Relaxed structures: GeSi2

One point defect at a time was put into GeSi2: Si vacancy (site 2 of 5); Si vacancy (site 3 of 5); Ge-on-Si antisite (site 4 of 5). The perfect cell has 48 atoms. Its lattice was held, and the atoms relaxed.

GeSi2 (P-4m2), relaxed in r2SCAN:
{"group": "P-4m2", "cell": {"a": 3.9, "c": 16.526}, "sites": [["Ge", "2f", 0.5, 0.5, 0.1653], ["Ge", "2g", 0, 0.5, 0.2532], ["Si", "1a", 0, 0, 0], ["Si", "1c", 0.5, 0.5, 0.5], ["Si", "2e", 0, 0, 0.3372], ["Si", "2g", 0, 0.5, 0.5816], ["Si", "2g", 0, 0.5, 0.9187]]}

GeSi2 (P-4m2), relaxed in PBEsol:
{"group": "P-4m2", "cell": {"a": 3.896, "c": 16.499}, "sites": [["Ge", "2f", 0.5, 0.5, 0.1653], ["Ge", "2g", 0, 0.5, 0.2534], ["Si", "1a", 0, 0, 0], ["Si", "1c", 0.5, 0.5, 0.5], ["Si", "2e", 0, 0, 0.3375], ["Si", "2g", 0, 0.5, 0.5814], ["Si", "2g", 0, 0.5, 0.9189]]}

A neutral Si vacancy (site 2 of 5) in GeSi2 (P-4m2), 48-atom cell, relaxed in r2SCAN:
{"group": "Imm2", "cell": {"a": 7.799, "b": 7.799, "c": 33.053}, "sites": [["Ge", "2a", 0, 0, 0.1263], ["Ge", "2a", 0, 0, 0.6256], ["Ge", "2b", 0, 0.5, 0.126], ["Ge", "2b", 0, 0.5, 0.6262], ["Ge", "4d", 0, 0.2478, 0.0817], ["Ge", "4d", 0, 0.2516, 0.5817], ["Ge", "4d", 0, 0.2524, 0.9161], ["Ge", "4d", 0, 0.2653, 0.4227], ["Ge", "8e", 0.2425, 0.2515, 0.3749], ["Si", "2a", 0, 0, 0.2909], ["Si", "2a", 0, 0, 0.4599], ["Si", "2a", 0, 0, 0.7916], ["Si", "2a", 0, 0, 0.9566], ["Si", "2b", 0, 0.5, 0.291], ["Si", "2b", 0, 0.5, 0.7921], ["Si", "2b", 0, 0.5, 0.9589], ["Si", "4c", 0.2444, 0, 0.9976], ["Si", "4c", 0.2463, 0, 0.3325], ["Si", "4c", 0.249, 0.5, 0.3321], ["Si", "4c", 0.2493, 0, 0.6682], ["Si", "4c", 0.2495, 0.5, 0.9997], ["Si", "4c", 0.2496, 0.5, 0.6685], ["Si", "4d", 0, 0.2503, 0.7506], ["Si", "4d", 0, 0.2505, 0.25], ["Si", "8e", 0.2493, 0.2529, 0.539], ["Si", "8e", 0.2493, 0.2499, 0.7092]]}

A neutral Si vacancy (site 2 of 5) in GeSi2 (P-4m2), 48-atom cell, relaxed in PBEsol:
{"group": "Imm2", "cell": {"a": 7.791, "b": 7.791, "c": 32.997}, "sites": [["Ge", "2a", 0, 0, 0.126], ["Ge", "2a", 0, 0, 0.6252], ["Ge", "2b", 0, 0.5, 0.1241], ["Ge", "2b", 0, 0.5, 0.6258], ["Ge", "4d", 0, 0.2442, 0.0799], ["Ge", "4d", 0, 0.2504, 0.9166], ["Ge", "4d", 0, 0.2516, 0.5811], ["Ge", "4d", 0, 0.2857, 0.4276], ["Ge", "8e", 0.2377, 0.254, 0.3762], ["Si", "2a", 0, 0, 0.2912], ["Si", "2a", 0, 0, 0.4584], ["Si", "2a", 0, 0, 0.792], ["Si", "2a", 0, 0, 0.9581], ["Si", "2b", 0, 0.5, 0.2911], ["Si", "2b", 0, 0.5, 0.7937], ["Si", "2b", 0, 0.5, 0.9589], ["Si", "4c", 0.2358, 0.5, 0.4932], ["Si", "4c", 0.2431, 0, 0.3341], ["Si", "4c", 0.2482, 0.5, 0.3325], ["Si", "4c", 0.2484, 0, 0.4995], ["Si", "4c", 0.2493, 0.5, 0.6684], ["Si", "4c", 0.2497, 0.5, 0.1678], ["Si", "4d", 0, 0.2504, 0.2501], ["Si", "4d", 0, 0.251, 0.7512], ["Si", "8e", 0.2466, 0.2571, 0.5374], ["Si", "8e", 0.2493, 0.2499, 0.7093]]}

A neutral Si vacancy (site 3 of 5) in GeSi2 (P-4m2), 48-atom cell, relaxed in r2SCAN:
{"group": "Imm2", "cell": {"a": 7.799, "b": 7.799, "c": 33.053}, "sites": [["Ge", "4c", 0.2343, 0.5, 0.3821], ["Ge", "4c", 0.2478, 0.5, 0.8755], ["Ge", "4d", 0, 0.2493, 0.1229], ["Ge", "4d", 0, 0.2504, 0.6232], ["Ge", "8e", 0.2483, 0.2575, 0.3343], ["Ge", "8e", 0.2499, 0.2494, 0.1673], ["Si", "2a", 0, 0, 0.0802], ["Si", "2a", 0, 0, 0.2509], ["Si", "2a", 0, 0, 0.416], ["Si", "2a", 0, 0, 0.581], ["Si", "2a", 0, 0, 0.7501], ["Si", "2a", 0, 0, 0.9193], ["Si", "2b", 0, 0.5, 0.0805], ["Si", "2b", 0, 0.5, 0.2503], ["Si", "2b", 0, 0.5, 0.5809], ["Si", "2b", 0, 0.5, 0.7514], ["Si", "2b", 0, 0.5, 0.9183], ["Si", "4c", 0.2477, 0, 0.5397], ["Si", "4c", 0.2484, 0.5, 0.5397], ["Si", "4c", 0.2494, 0.5, 0.2094], ["Si", "4c", 0.2497, 0.5, 0.71], ["Si", "4d", 0, 0.2461, 0.4565], ["Si", "4d", 0, 0.2462, 0.7918], ["Si", "4d", 0, 0.2505, 0.959], ["Si", "4d", 0, 0.251, 0.2914], ["Si", "8e", 0.2469, 0.2508, 0.4984]]}

A neutral Si vacancy (site 3 of 5) in GeSi2 (P-4m2), 48-atom cell, relaxed in PBEsol:
{"group": "Imm2", "cell": {"a": 7.791, "b": 7.791, "c": 32.997}, "sites": [["Ge", "4c", 0.2149, 0.5, 0.3869], ["Ge", "4c", 0.2496, 0.5, 0.8761], ["Ge", "4d", 0, 0.2502, 0.1222], ["Ge", "4d", 0, 0.2505, 0.6228], ["Ge", "8e", 0.246, 0.2621, 0.3356], ["Ge", "8e", 0.2499, 0.2494, 0.1673], ["Si", "2a", 0, 0, 0.0795], ["Si", "2a", 0, 0, 0.2513], ["Si", "2a", 0, 0, 0.4175], ["Si", "2a", 0, 0, 0.5803], ["Si", "2a", 0, 0, 0.7505], ["Si", "2a", 0, 0, 0.918], ["Si", "2b", 0, 0.5, 0.0786], ["Si", "2b", 0, 0.5, 0.2505], ["Si", "2b", 0, 0.5, 0.5803], ["Si", "2b", 0, 0.5, 0.753], ["Si", "2b", 0, 0.5, 0.9184], ["Si", "4c", 0.2448, 0, 0.538], ["Si", "4c", 0.2484, 0.5, 0.539], ["Si", "4c", 0.249, 0.5, 0.7106], ["Si", "4c", 0.2495, 0.5, 0.2096], ["Si", "4d", 0, 0.2431, 0.7935], ["Si", "4d", 0, 0.2487, 0.9589], ["Si", "4d", 0, 0.2517, 0.2919], ["Si", "4d", 0, 0.2642, 0.4526], ["Si", "8e", 0.2431, 0.2531, 0.497]]}

A neutral Ge-on-Si antisite (site 4 of 5) in GeSi2 (P-4m2), 48-atom cell, relaxed in r2SCAN:
{"group": "I-4m2", "cell": {"a": 7.799, "c": 33.053}, "sites": [["Ge", "2a", 0, 0, 0], ["Ge", "4e", 0, 0, 0.1674], ["Ge", "4e", 0, 0, 0.3323], ["Ge", "4f", 0, 0.5, 0.1674], ["Ge", "4f", 0, 0.5, 0.6674], ["Ge", "8i", 0, 0.2492, 0.6237], ["Ge", "8i", 0, 0.25, 0.1234], ["Si", "2b", 0, 0, 0.5], ["Si", "4f", 0, 0.5, 0.5], ["Si", "8h", 0.25, 0.25, 0.25], ["Si", "8i", 0, 0.2499, 0.4592], ["Si", "8i", 0, 0.25, 0.7906], ["Si", "8i", 0, 0.2502, 0.2905], ["Si", "8i", 0, 0.2531, 0.9586], ["Si", "16j", 0.2494, 0.2495, 0.5816]]}

A neutral Ge-on-Si antisite (site 4 of 5) in GeSi2 (P-4m2), 48-atom cell, relaxed in PBEsol:
{"group": "I-4m2", "cell": {"a": 7.791, "c": 32.997}, "sites": [["Ge", "2a", 0, 0, 0], ["Ge", "4e", 0, 0, 0.1674], ["Ge", "4e", 0, 0, 0.3322], ["Ge", "4f", 0, 0.5, 0.1674], ["Ge", "4f", 0, 0.5, 0.6674], ["Ge", "8i", 0, 0.2492, 0.6236], ["Ge", "8i", 0, 0.2499, 0.1233], ["Si", "2b", 0, 0, 0.5], ["Si", "4f", 0, 0.5, 0.5], ["Si", "8h", 0.25, 0.25, 0.25], ["Si", "8i", 0, 0.2499, 0.4593], ["Si", "8i", 0, 0.25, 0.7905], ["Si", "8i", 0, 0.2503, 0.2905], ["Si", "8i", 0, 0.2533, 0.9586], ["Si", "16j", 0.2494, 0.2494, 0.5815]]}
